Relaxed structures from a DFT study of Sb on As's site in As2Se3 (P21/c)

They can include metastable forms and reference structures, such as a clean host or a free molecule. Learned potentials proposed many of the starting structures, and made any amorphous part.

A periodic cell (As23SbSe36, charge -2), relaxed in HSE06:
60
Lattice="0 9.9959 0 0.1042 0 12.0943 12.9675 0 0.0064" pbc="T T T"
As 3.765 6.677 0.172
As 8.177 6.807 0.161
As 12.489 6.756 0.166
Se 0.15 8.832 1.149
Se 4.424 8.775 1.129
Se 8.83 8.882 1.134
Se 2.256 2.02 1.322
Se 6.156 2.007 1.487
Se 10.508 2.254 1.543
Se 2.23 5.9 1.812
Se 6.668 6.011 1.878
Se 10.952 6.033 1.903
As 6.005 8.125 2.806
As 10.413 8.194 2.82
As 1.686 8.14 2.861
As 8.921 3.207 3.149
As 4.71 2.986 3.178
As 0.232 2.544 3.687
Se 0.422 0.254 4.236
Se 4.287 0.874 4.215
Se 8.507 1.066 4.158
Se 0.352 7.004 4.565
Se 4.669 7.114 4.566
Se 8.945 7.374 4.567
Se 6.29 3.839 4.827
Se 2.032 3.645 4.89
Se 10.157 4.239 4.887
Sb 11.502 2.129 5.715
As 2.784 1.681 5.946
As 7.025 1.849 5.906
As 1.729 8.193 6.19
As 6.035 8.294 6.207
As 10.418 8.354 6.237
Se 2.388 6.126 7.206
Se 6.735 6.239 7.192
Se 10.994 6.244 7.212
Se 4.225 2.94 7.468
Se 8.399 3.079 7.488
Se 12.889 3.215 7.639
Se 0.24 9.024 7.913
Se 4.49 9.028 7.918
Se 8.869 9.113 7.943
As 3.925 6.895 8.886
As 12.58 6.927 8.896
As 8.279 6.982 8.885
As 2.84 1.96 9.196
As 7.059 2.036 9.244
As 11.483 2.126 9.277
Se 2.374 4.066 10.212
Se 6.434 4.076 10.294
Se 10.802 4.177 10.316
Se 2.522 7.866 10.601
Se 6.881 7.949 10.617
Se 11.224 7.957 10.618
Se 4.459 1.101 10.759
Se 8.682 1.275 10.879
Se 13.04 1.334 10.92
As 9.231 3.32 11.944
As 4.795 3.108 11.964
As 0.941 3.27 12.064

A periodic cell (As23SbSe36), relaxed in DD-RSH-CAM:
60
Lattice="0 9.9959 0 0.1042 0 12.0943 12.9675 0 0.0064" pbc="T T T"
As 12.443 6.749 0.143
As 3.8 6.755 0.149
As 8.126 6.763 0.148
Se 0.119 8.791 1.175
Se 4.446 8.805 1.174
Se 8.779 8.81 1.172
Se 6.212 2.046 1.481
Se 1.951 2.067 1.479
Se 10.518 2.059 1.478
Se 2.281 5.94 1.853
Se 10.921 5.945 1.851
Se 6.606 5.954 1.856
As 1.688 8.047 2.841
As 10.336 8.05 2.844
As 6.011 8.058 2.843
As 0.518 3.002 3.203
As 4.819 3.055 3.197
As 9.113 3.083 3.172
Se 12.967 0.861 4.142
Se 4.241 0.954 4.201
Se 8.519 0.972 4.165
Se 0.315 7.042 4.572
Se 4.635 7.057 4.575
Se 8.936 7.054 4.562
Se 10.669 3.845 4.828
Se 2.058 3.798 4.876
Se 6.378 3.825 4.866
As 2.72 1.761 5.909
As 7.022 1.784 5.901
Sb 11.275 1.633 5.976
As 1.704 8.233 6.185
As 6.02 8.243 6.193
As 10.345 8.188 6.19
Se 2.361 6.193 7.224
Se 6.682 6.201 7.225
Se 11.009 6.151 7.236
Se 4.11 2.957 7.521
Se 8.425 2.97 7.511
Se 12.825 2.996 7.61
Se 0.183 9.043 7.893
Se 8.853 9.041 7.899
Se 4.505 9.053 7.901
As 8.239 6.947 8.901
As 12.56 6.939 8.896
As 3.917 6.951 8.896
As 7.053 1.951 9.246
As 2.732 1.96 9.251
As 11.432 1.991 9.306
Se 6.473 4.054 10.239
Se 2.178 4.066 10.255
Se 10.797 4.082 10.288
Se 2.526 7.946 10.619
Se 6.852 7.954 10.619
Se 11.178 7.954 10.616
Se 4.307 1.2 10.911
Se 8.617 1.205 10.914
Se 12.973 1.216 10.978
As 4.948 3.244 11.944
As 0.67 3.267 11.975
As 9.249 3.251 11.955

A periodic cell (As23SbSe36, charge -2), relaxed in DD-RSH-CAM:
60
Lattice="0 9.9959 0 0.1042 0 12.0943 12.9675 0 0.0064" pbc="T T T"
As 3.765 6.679 0.173
As 8.177 6.809 0.163
As 12.489 6.758 0.167
Se 0.15 8.834 1.15
Se 4.424 8.776 1.13
Se 8.83 8.884 1.134
Se 2.256 2.016 1.323
Se 6.155 2.005 1.486
Se 10.505 2.253 1.543
Se 2.228 5.902 1.811
Se 6.67 6.013 1.879
Se 10.953 6.035 1.903
As 6.005 8.126 2.806
As 10.411 8.195 2.82
As 1.685 8.142 2.861
As 8.921 3.209 3.149
As 4.711 2.986 3.177
As 0.236 2.542 3.681
Se 0.424 0.255 4.235
Se 4.287 0.877 4.215
Se 8.506 1.069 4.157
Se 0.353 7.005 4.565
Se 4.671 7.114 4.567
Se 8.946 7.372 4.567
Se 6.29 3.84 4.825
Se 2.032 3.645 4.887
Se 10.159 4.239 4.885
Sb 11.502 2.125 5.716
As 2.783 1.683 5.945
As 7.024 1.851 5.905
As 1.729 8.192 6.192
As 6.035 8.293 6.208
As 10.417 8.352 6.239
Se 2.387 6.125 7.207
Se 6.735 6.238 7.193
Se 10.994 6.243 7.213
Se 4.222 2.942 7.467
Se 8.397 3.08 7.487
Se 12.888 3.216 7.64
Se 0.24 9.023 7.914
Se 4.49 9.026 7.918
Se 8.869 9.111 7.944
As 3.923 6.895 8.886
As 12.578 6.926 8.897
As 8.278 6.981 8.885
As 2.841 1.959 9.195
As 7.06 2.035 9.243
As 11.484 2.127 9.278
Se 2.375 4.063 10.214
Se 6.434 4.073 10.294
Se 10.8 4.175 10.317
Se 2.523 7.867 10.601
Se 6.882 7.949 10.618
Se 11.225 7.958 10.619
Se 4.459 1.101 10.759
Se 8.682 1.274 10.877
Se 13.04 1.333 10.919
As 9.229 3.318 11.943
As 4.796 3.107 11.963
As 0.942 3.267 12.065
